Relaxed structures: Sn3SiC4

In Sn3SiC4, one C atom in 16 was replaced by N, P or As. All runs used one cell of 32 atoms, in which the atoms and the lattice relaxed.

P substituting for C in Sn3SiC4 (P-43m), 1 in 16, relaxed in PBEsol (VASP):
{"group": "R3m", "cell": {"a": 13.856, "c": 8.551}, "sites": [["C", "9b", 0.091, 0.1821, 0.6531], ["C", "9b", 0.155, 0.0775, 0.3335], ["C", "9b", 0.1668, 0.3336, 0.3551], ["C", "18c", 0.0877, 0.4068, 0.6605], ["P", "3a", 0, 0, 0.0188], ["Si", "3a", 0, 0, 0.2856], ["Si", "9b", 0.167, 0.334, 0.5812], ["Sn", "9b", 0.0937, 0.1873, 0.903], ["Sn", "9b", 0.1675, 0.0838, 0.5865], ["Sn", "18c", 0.0016, 0.2495, 0.2493]]}
